Relaxed structures: HfAu4Ag

In HfAu4Ag, every Hf atom was replaced by Ti or Zr. Each began in the structure of HfAu4Ag, and the atoms and the lattice relaxed within its symmetry.

HfAu4Ag (C2/m), relaxed in PBEsol (our DFT code) (doubtful: the cell's symmetry or starting geometry may have kept it from a lower structure):
{"group": "C2/m", "cell": {"a": 4.915, "b": 8.649, "c": 4.955, "beta": 90.29}, "sites": [["Ag", "2d", 0, 0.5, 0.5], ["Au", "4g", 0, 0.3331, 0], ["Au", "4h", 0, 0.1646, 0.5], ["Hf", "2a", 0, 0, 0]]}

HfAu4Ag (C2/m), relaxed in AM05 (VASP) (doubtful: the cell's symmetry or starting geometry may have kept it from a lower structure):
{"group": "C2/m", "cell": {"a": 4.897, "b": 8.643, "c": 4.938, "beta": 91.07}, "sites": [["Ag", "2d", 0, 0.5, 0.5], ["Au", "4g", 0, 0.3331, 0], ["Au", "4h", 0, 0.1644, 0.5], ["Hf", "2a", 0, 0, 0]]}

HfAu4Ag (C2/m), relaxed in vdW-DF2 (VASP):
{"group": "C2/m", "cell": {"a": 5.214, "b": 8.991, "c": 5.263, "beta": 90.1}, "sites": [["Ag", "2d", 0, 0.5, 0.5], ["Au", "4g", 0, 0.334, 0], ["Au", "4h", 0, 0.161, 0.5], ["Hf", "2a", 0, 0, 0]]}

HfAu4Ag (C2/m), relaxed in r2SCAN (our DFT code):
{"group": "C2/m", "cell": {"a": 4.971, "b": 8.687, "c": 5.02, "beta": 90.01}, "sites": [["Ag", "2d", 0, 0.5, 0.5], ["Au", "4g", 0, 0.3334, 0], ["Au", "4h", 0, 0.1636, 0.5], ["Hf", "2a", 0, 0, 0]]}

TiAu4Ag (C2/m), unstable to distortion according to a learned potential, relaxed in r2SCAN (our DFT code):
{"group": "C2/m", "cell": {"a": 4.915, "b": 8.586, "c": 4.946, "beta": 98.13}, "sites": [["Ag", "2d", 0, 0.5, 0.5], ["Au", "4g", 0, 0.3331, 0], ["Au", "4h", 0, 0.1618, 0.5], ["Ti", "2a", 0, 0, 0]]}

ZrAu4Ag (C2/m), relaxed in AM05 (VASP):
{"group": "C2/m", "cell": {"a": 4.963, "b": 8.647, "c": 4.992, "beta": 100.95}, "sites": [["Ag", "2d", 0, 0.5, 0.5], ["Au", "4g", 0, 0.3331, 0], ["Au", "4h", 0, 0.1652, 0.5], ["Zr", "2a", 0, 0, 0]]}

TiAu4Ag (C2/m), held on the lattice of HfAu4Ag, relaxed in PBEsol (our DFT code):
{"group": "C2/m", "cell": {"a": 4.915, "b": 8.649, "c": 4.955, "beta": 90.26}, "sites": [["Ag", "2d", 0, 0.5, 0.5], ["Au", "4g", 0, 0.3328, 0], ["Au", "4h", 0, 0.1621, 0.5], ["Ti", "2a", 0, 0, 0]]}

TiAu4Ag (C2/m), held on the lattice of HfAu4Ag, relaxed in vdW-DF2 (VASP):
{"group": "C2/m", "cell": {"a": 5.214, "b": 8.993, "c": 5.263, "beta": 90.24}, "sites": [["Ag", "2d", 0, 0.5, 0.5], ["Au", "4g", 0, 0.3333, 0], ["Au", "4h", 0, 0.1595, 0.5], ["Ti", "2a", 0, 0, 0]]}

TiAu4Ag (C2/m), held on the lattice of HfAu4Ag, relaxed in r2SCAN (our DFT code):
{"group": "C2/m", "cell": {"a": 4.971, "b": 8.687, "c": 5.02, "beta": 90.03}, "sites": [["Ag", "2d", 0, 0.5, 0.5], ["Au", "4g", 0, 0.3329, 0], ["Au", "4h", 0, 0.1614, 0.5], ["Ti", "2a", 0, 0, 0]]}
